Relaxed structures: In5P2As3

In In5P2As3, every In atom was replaced by Al or Ga. Each began in the structure of In5P2As3, and the atoms and the lattice relaxed within its symmetry.

In5P2As3 (R3m), relaxed in r2SCAN (our DFT code):
{"group": "R3m", "cell": {"a": 4.262, "c": 52.207}, "sites": [["As", "3a", 0, 0, 0.3994], ["As", "3a", 0, 0, 0.6001], ["As", "3a", 0, 0, 0.8008], ["In", "3a", 0, 0, 0.0486], ["In", "3a", 0, 0, 0.2493], ["In", "3a", 0, 0, 0.45], ["In", "3a", 0, 0, 0.6507], ["In", "3a", 0, 0, 0.8514], ["P", "3a", 0, 0, 0.2002], ["P", "3a", 0, 0, 0.9995]]}

In5P2As3 (R3m), relaxed in r2SCAN+rVV10 (our DFT code):
{"group": "R3m", "cell": {"a": 4.244, "c": 51.997}, "sites": [["As", "3a", 0, 0, 0.1992], ["As", "3a", 0, 0, 0.3999], ["As", "3a", 0, 0, 0.6006], ["In", "3a", 0, 0, 0.1486], ["In", "3a", 0, 0, 0.3493], ["In", "3a", 0, 0, 0.55], ["In", "3a", 0, 0, 0.7507], ["In", "3a", 0, 0, 0.9514], ["P", "3a", 0, 0, 0.0005], ["P", "3a", 0, 0, 0.7998]]}

In5P2As3 (R3m), relaxed in optB88-vdW (SIESTA):
{"group": "R3m", "cell": {"a": 4.324, "c": 52.955}, "sites": [["As", "3a", 0, 0, 0.1992], ["As", "3a", 0, 0, 0.3999], ["As", "3a", 0, 0, 0.6006], ["In", "3a", 0, 0, 0.1486], ["In", "3a", 0, 0, 0.3493], ["In", "3a", 0, 0, 0.55], ["In", "3a", 0, 0, 0.7507], ["In", "3a", 0, 0, 0.9514], ["P", "3a", 0, 0, 0.0005], ["P", "3a", 0, 0, 0.7998]]}

Al5P2As3 (R3m), relaxed in r2SCAN (our DFT code):
{"group": "R3m", "cell": {"a": 3.958, "c": 48.48}, "sites": [["Al", "3a", 0, 0, 0.1485], ["Al", "3a", 0, 0, 0.3493], ["Al", "3a", 0, 0, 0.55], ["Al", "3a", 0, 0, 0.7508], ["Al", "3a", 0, 0, 0.9515], ["As", "3a", 0, 0, 0.1992], ["As", "3a", 0, 0, 0.3999], ["As", "3a", 0, 0, 0.6006], ["P", "3a", 0, 0, 0.0004], ["P", "3a", 0, 0, 0.7997]]}

Al5P2As3 (R3m), relaxed in r2SCAN+rVV10 (our DFT code):
{"group": "R3m", "cell": {"a": 3.949, "c": 48.38}, "sites": [["Al", "3a", 0, 0, 0.0485], ["Al", "3a", 0, 0, 0.2492], ["Al", "3a", 0, 0, 0.45], ["Al", "3a", 0, 0, 0.6507], ["Al", "3a", 0, 0, 0.8514], ["As", "3a", 0, 0, 0.3994], ["As", "3a", 0, 0, 0.6001], ["As", "3a", 0, 0, 0.8008], ["P", "3a", 0, 0, 0.2002], ["P", "3a", 0, 0, 0.9995]]}

Al5P2As3 (R3m), relaxed in optB88-vdW (SIESTA):
{"group": "R3m", "cell": {"a": 4.006, "c": 49.072}, "sites": [["Al", "3a", 0, 0, 0.1485], ["Al", "3a", 0, 0, 0.3493], ["Al", "3a", 0, 0, 0.55], ["Al", "3a", 0, 0, 0.7508], ["Al", "3a", 0, 0, 0.9515], ["As", "3a", 0, 0, 0.1992], ["As", "3a", 0, 0, 0.3999], ["As", "3a", 0, 0, 0.6007], ["P", "3a", 0, 0, 0.0005], ["P", "3a", 0, 0, 0.7997]]}

Ga5P2As3 (R3m), relaxed in r2SCAN (our DFT code):
{"group": "R3m", "cell": {"a": 3.945, "c": 48.335}, "sites": [["As", "3a", 0, 0, 0.1993], ["As", "3a", 0, 0, 0.4], ["As", "3a", 0, 0, 0.6007], ["Ga", "3a", 0, 0, 0.1485], ["Ga", "3a", 0, 0, 0.3492], ["Ga", "3a", 0, 0, 0.55], ["Ga", "3a", 0, 0, 0.7508], ["Ga", "3a", 0, 0, 0.9515], ["P", "3a", 0, 0, 0.0004], ["P", "3a", 0, 0, 0.7997]]}

Ga5P2As3 (R3m), relaxed in r2SCAN+rVV10 (our DFT code):
{"group": "R3m", "cell": {"a": 3.932, "c": 48.176}, "sites": [["As", "3a", 0, 0, 0.3993], ["As", "3a", 0, 0, 0.6001], ["As", "3a", 0, 0, 0.8007], ["Ga", "3a", 0, 0, 0.0485], ["Ga", "3a", 0, 0, 0.2492], ["Ga", "3a", 0, 0, 0.45], ["Ga", "3a", 0, 0, 0.6508], ["Ga", "3a", 0, 0, 0.8515], ["P", "3a", 0, 0, 0.2003], ["P", "3a", 0, 0, 0.9996]]}

Ga5P2As3 (R3m), held on the lattice of In5P2As3, relaxed in r2SCAN (our DFT code):
{"group": "R3m", "cell": {"a": 4.262, "c": 52.208}, "sites": [["As", "3a", 0, 0, 0.3991], ["As", "3a", 0, 0, 0.5998], ["As", "3a", 0, 0, 0.8005], ["Ga", "3a", 0, 0, 0.0485], ["Ga", "3a", 0, 0, 0.2493], ["Ga", "3a", 0, 0, 0.45], ["Ga", "3a", 0, 0, 0.6507], ["Ga", "3a", 0, 0, 0.8515], ["P", "3a", 0, 0, 0.2007], ["P", "3a", 0, 0, 0.9999]]}

Ga5P2As3 (R3m), held on the lattice of In5P2As3, relaxed in r2SCAN+rVV10 (our DFT code):
{"group": "R3m", "cell": {"a": 4.244, "c": 51.997}, "sites": [["As", "3a", 0, 0, 0.1995], ["As", "3a", 0, 0, 0.4002], ["As", "3a", 0, 0, 0.6009], ["Ga", "3a", 0, 0, 0.1485], ["Ga", "3a", 0, 0, 0.3493], ["Ga", "3a", 0, 0, 0.55], ["Ga", "3a", 0, 0, 0.7507], ["Ga", "3a", 0, 0, 0.9515], ["P", "3a", 0, 0, 0.0001], ["P", "3a", 0, 0, 0.7993]]}
